Relaxed structures: VSnS4

Hydrostatic pressure was applied to VSnS4. The atoms and the lattice relaxed at each pressure.

VSnS4 (Cmmm), spin-polarized, unstable to distortion according to a learned potential, relaxed in AM05 (SIESTA):
{"group": "Cmmm", "cell": {"a": 8.121, "b": 8.124, "c": 3.755}, "sites": [["S", "4g", 0.2107, 0.5, 0], ["S", "4j", 0, 0.1774, 0.5], ["Sn", "2c", 0, 0.5, 0.5], ["V", "2a", 0, 0, 0]]}

VSnS4 (Cmmm), at 0.5 GPa, spin-polarized, relaxed in PBEsol (GPAW):
{"group": "Cmmm", "cell": {"a": 8.026, "b": 8.049, "c": 3.731}, "sites": [["S", "4h", 0.1792, 0, 0.5], ["S", "4i", 0, 0.2906, 0], ["Sn", "2c", 0, 0.5, 0.5], ["V", "2a", 0, 0, 0]]}

VSnS4 (Cmmm), at 0.5 GPa, spin-polarized, relaxed in AM05 (SIESTA):
{"group": "Cmmm", "cell": {"a": 8.101, "b": 8.104, "c": 3.751}, "sites": [["S", "4h", 0.1777, 0, 0.5], ["S", "4i", 0, 0.2892, 0], ["Sn", "2c", 0, 0.5, 0.5], ["V", "2a", 0, 0, 0]]}

VSnS4 (Cmmm), at 1 GPa, spin-polarized, relaxed in AM05 (SIESTA):
{"group": "Cmmm", "cell": {"a": 8.078, "b": 8.086, "c": 3.747}, "sites": [["S", "4h", 0.1779, 0, 0.5], ["S", "4i", 0, 0.2891, 0], ["Sn", "2c", 0, 0.5, 0.5], ["V", "2a", 0, 0, 0]]}

VSnS4 (Cmmm), at 1.5 GPa, spin-polarized, relaxed in PBEsol (GPAW):
{"group": "Cmmm", "cell": {"a": 7.987, "b": 8.018, "c": 3.723}, "sites": [["S", "4h", 0.1795, 0, 0.5], ["S", "4i", 0, 0.2904, 0], ["Sn", "2c", 0, 0.5, 0.5], ["V", "2a", 0, 0, 0]]}

VSnS4 (Cmmm), at 1.5 GPa, spin-polarized, relaxed in AM05 (SIESTA):
{"group": "Cmmm", "cell": {"a": 8.056, "b": 8.069, "c": 3.743}, "sites": [["S", "4h", 0.178, 0, 0.5], ["S", "4i", 0, 0.2891, 0], ["Sn", "2c", 0, 0.5, 0.5], ["V", "2a", 0, 0, 0]]}

VSnS4 (Cmmm), at 2 GPa, spin-polarized, relaxed in AM05 (SIESTA):
{"group": "Cmmm", "cell": {"a": 8.036, "b": 8.054, "c": 3.738}, "sites": [["S", "4h", 0.1782, 0, 0.5], ["S", "4i", 0, 0.289, 0], ["Sn", "2c", 0, 0.5, 0.5], ["V", "2a", 0, 0, 0]]}
